Relaxed structures: NbW2MoTe8

In NbW2MoTe8, one W atom in 6 (site 1 of 2) was replaced by Al or Sc. All runs used one cell of 36 atoms, in which the atoms and the lattice relaxed.

Al substituting for W (site 1 of 2) in NbW2MoTe8 (P3m1), 1 in 6, relaxed in r2SCAN+rVV10:
{"group": "P31m", "cell": {"a": 6.242, "c": 28.171}, "sites": [["Al", "1a", 0, 0, 0.1257], ["Mo", "1a", 0, 0, 0.6247], ["Mo", "2b", "1/3", "2/3", 0.6247], ["Nb", "3c", 0, 0.6663, 0.8742], ["Te", "1a", 0, 0, 0.3135], ["Te", "1a", 0, 0, 0.4385], ["Te", "1a", 0, 0, 0.8085], ["Te", "1a", 0, 0, 0.9398], ["Te", "2b", "1/3", "2/3", 0.3128], ["Te", "2b", "1/3", "2/3", 0.4393], ["Te", "2b", "1/3", "2/3", 0.8084], ["Te", "2b", "1/3", "2/3", 0.94], ["Te", "3c", 0, 0.6559, 0.1891], ["Te", "3c", 0, 0.6564, 0.061], ["Te", "3c", 0, 0.6666, 0.6875], ["Te", "3c", 0, 0.6668, 0.5618], ["W", "2b", "1/3", "2/3", 0.1248], ["W", "3c", 0, 0.6639, 0.3761]]}

Al substituting for W (site 1 of 2) in NbW2MoTe8 (P3m1), 1 in 6, relaxed in rVV10:
{"group": "P31m", "cell": {"a": 6.341, "c": 28.249}, "sites": [["Al", "1a", 0, 0, 0.1258], ["Mo", "1a", 0, 0, 0.6248], ["Mo", "2b", "1/3", "2/3", 0.6248], ["Nb", "3c", 0, 0.6664, 0.8743], ["Te", "1a", 0, 0, 0.3117], ["Te", "1a", 0, 0, 0.4398], ["Te", "1a", 0, 0, 0.8079], ["Te", "1a", 0, 0, 0.9408], ["Te", "2b", "1/3", "2/3", 0.3119], ["Te", "2b", "1/3", "2/3", 0.4397], ["Te", "2b", "1/3", "2/3", 0.8078], ["Te", "2b", "1/3", "2/3", 0.9409], ["Te", "3c", 0, 0.6559, 0.1901], ["Te", "3c", 0, 0.6567, 0.0602], ["Te", "3c", 0, 0.6666, 0.561], ["Te", "3c", 0, 0.6667, 0.6885], ["W", "2b", "1/3", "2/3", 0.1248], ["W", "3c", 0, 0.6673, 0.3758]]}

Sc substituting for W (site 1 of 2) in NbW2MoTe8 (P3m1), 1 in 6, relaxed in r2SCAN+rVV10:
{"group": "P31m", "cell": {"a": 6.266, "c": 28.056}, "sites": [["Mo", "1a", 0, 0, 0.6252], ["Mo", "2b", "1/3", "2/3", 0.6252], ["Nb", "3c", 0, 0.6665, 0.8746], ["Sc", "1a", 0, 0, 0.1253], ["Te", "1a", 0, 0, 0.312], ["Te", "1a", 0, 0, 0.4381], ["Te", "1a", 0, 0, 0.8088], ["Te", "1a", 0, 0, 0.9404], ["Te", "2b", "1/3", "2/3", 0.312], ["Te", "2b", "1/3", "2/3", 0.4382], ["Te", "2b", "1/3", "2/3", 0.8087], ["Te", "2b", "1/3", "2/3", 0.9402], ["Te", "3c", 0, 0.6489, 0.0606], ["Te", "3c", 0, 0.6492, 0.1899], ["Te", "3c", 0, 0.6666, 0.6881], ["Te", "3c", 0, 0.6667, 0.5622], ["W", "2b", "1/3", "2/3", 0.1251], ["W", "3c", 0, 0.6662, 0.3751]]}

Sc substituting for W (site 1 of 2) in NbW2MoTe8 (P3m1), 1 in 6, relaxed in rVV10:
{"group": "P31m", "cell": {"a": 6.358, "c": 28.131}, "sites": [["Mo", "1a", 0, 0, 0.6249], ["Mo", "2b", "1/3", "2/3", 0.6249], ["Nb", "3c", 0, 0.6664, 0.8746], ["Sc", "1a", 0, 0, 0.1256], ["Te", "1a", 0, 0, 0.3109], ["Te", "1a", 0, 0, 0.4393], ["Te", "1a", 0, 0, 0.808], ["Te", "1a", 0, 0, 0.9412], ["Te", "2b", "1/3", "2/3", 0.3112], ["Te", "2b", "1/3", "2/3", 0.4392], ["Te", "2b", "1/3", "2/3", 0.8079], ["Te", "2b", "1/3", "2/3", 0.9411], ["Te", "3c", 0, 0.6508, 0.06], ["Te", "3c", 0, 0.6511, 0.191], ["Te", "3c", 0, 0.6666, 0.5609], ["Te", "3c", 0, 0.6667, 0.6887], ["W", "2b", "1/3", "2/3", 0.1254], ["W", "3c", 0, 0.6671, 0.3751]]}
